Relaxed structures: Ni8AgCu3Sn4

In Ni8AgCu3Sn4, one Sn atom in 8 (next to 4 Ag, 2 Cu and 8 Ni) was replaced by As or Sb. All runs used one cell of 32 atoms, in which the atoms and the lattice relaxed.

Ni8AgCu3Sn4 (P4/mmm), relaxed in r2SCAN:
{"group": "P4/mmm", "cell": {"a": 4.249, "c": 11.785}, "sites": [["Ag", "1d", 0.5, 0.5, 0.5], ["Cu", "1c", 0.5, 0.5, 0], ["Cu", "2g", 0, 0, 0.245], ["Ni", "4i", 0, 0.5, 0.1209], ["Ni", "4i", 0, 0.5, 0.3633], ["Sn", "1a", 0, 0, 0], ["Sn", "1b", 0, 0, 0.5], ["Sn", "2h", 0.5, 0.5, 0.2426]]}

Ni8AgCu3Sn4 (P4/mmm), relaxed in PBEsol:
{"group": "P4/mmm", "cell": {"a": 4.233, "c": 11.731}, "sites": [["Ag", "1d", 0.5, 0.5, 0.5], ["Cu", "1c", 0.5, 0.5, 0], ["Cu", "2g", 0, 0, 0.2452], ["Ni", "4i", 0, 0.5, 0.1211], ["Ni", "4i", 0, 0.5, 0.3638], ["Sn", "1a", 0, 0, 0], ["Sn", "1b", 0, 0, 0.5], ["Sn", "2h", 0.5, 0.5, 0.2429]]}

As substituting for Sn (next to 4 Ag, 2 Cu and 8 Ni) in Ni8AgCu3Sn4 (P4/mmm), 1 in 8, relaxed in r2SCAN:
{"group": "I4/mmm", "cell": {"a": 5.983, "c": 23.516}, "sites": [["Ag", "4c", 0, 0.5, 0], ["As", "2a", 0, 0, 0], ["Cu", "4d", 0, 0.5, 0.25], ["Cu", "4e", 0, 0, 0.1322], ["Cu", "4e", 0, 0, 0.3806], ["Ni", "16m", 0.229, 0.229, 0.0644], ["Ni", "16m", 0.2396, 0.2396, 0.3118], ["Sn", "2b", 0, 0, 0.5], ["Sn", "4e", 0, 0, 0.2463], ["Sn", "8g", 0, 0.5, 0.127]]}

As substituting for Sn (next to 4 Ag, 2 Cu and 8 Ni) in Ni8AgCu3Sn4 (P4/mmm), 1 in 8, relaxed in PBEsol:
{"group": "I4/mmm", "cell": {"a": 5.961, "c": 23.4}, "sites": [["Ag", "4c", 0, 0.5, 0], ["As", "2a", 0, 0, 0], ["Cu", "4d", 0, 0.5, 0.25], ["Cu", "4e", 0, 0, 0.1322], ["Cu", "4e", 0, 0, 0.3812], ["Ni", "16m", 0.2284, 0.2284, 0.064], ["Ni", "16m", 0.2379, 0.2379, 0.3119], ["Sn", "2b", 0, 0, 0.5], ["Sn", "4e", 0, 0, 0.2455], ["Sn", "8g", 0, 0.5, 0.1267]]}

Sb substituting for Sn (next to 4 Ag, 2 Cu and 8 Ni) in Ni8AgCu3Sn4 (P4/mmm), 1 in 8, relaxed in r2SCAN:
{"group": "I4/mmm", "cell": {"a": 6.008, "c": 23.601}, "sites": [["Ag", "4c", 0, 0.5, 0], ["Cu", "4d", 0, 0.5, 0.25], ["Cu", "4e", 0, 0, 0.13], ["Cu", "4e", 0, 0, 0.3747], ["Ni", "16m", 0.2445, 0.2445, 0.068], ["Ni", "16m", 0.2462, 0.2462, 0.3105], ["Sb", "2a", 0, 0, 0], ["Sn", "2b", 0, 0, 0.5], ["Sn", "4e", 0, 0, 0.2486], ["Sn", "8g", 0, 0.5, 0.1287]]}

Sb substituting for Sn (next to 4 Ag, 2 Cu and 8 Ni) in Ni8AgCu3Sn4 (P4/mmm), 1 in 8, relaxed in PBEsol:
{"group": "I4/mmm", "cell": {"a": 5.984, "c": 23.502}, "sites": [["Ag", "4c", 0, 0.5, 0], ["Cu", "4d", 0, 0.5, 0.25], ["Cu", "4e", 0, 0, 0.1301], ["Cu", "4e", 0, 0, 0.3751], ["Ni", "16m", 0.2441, 0.2441, 0.0677], ["Ni", "16m", 0.2449, 0.2449, 0.3106], ["Sb", "2a", 0, 0, 0], ["Sn", "2b", 0, 0, 0.5], ["Sn", "4e", 0, 0, 0.248], ["Sn", "8g", 0, 0.5, 0.1285]]}
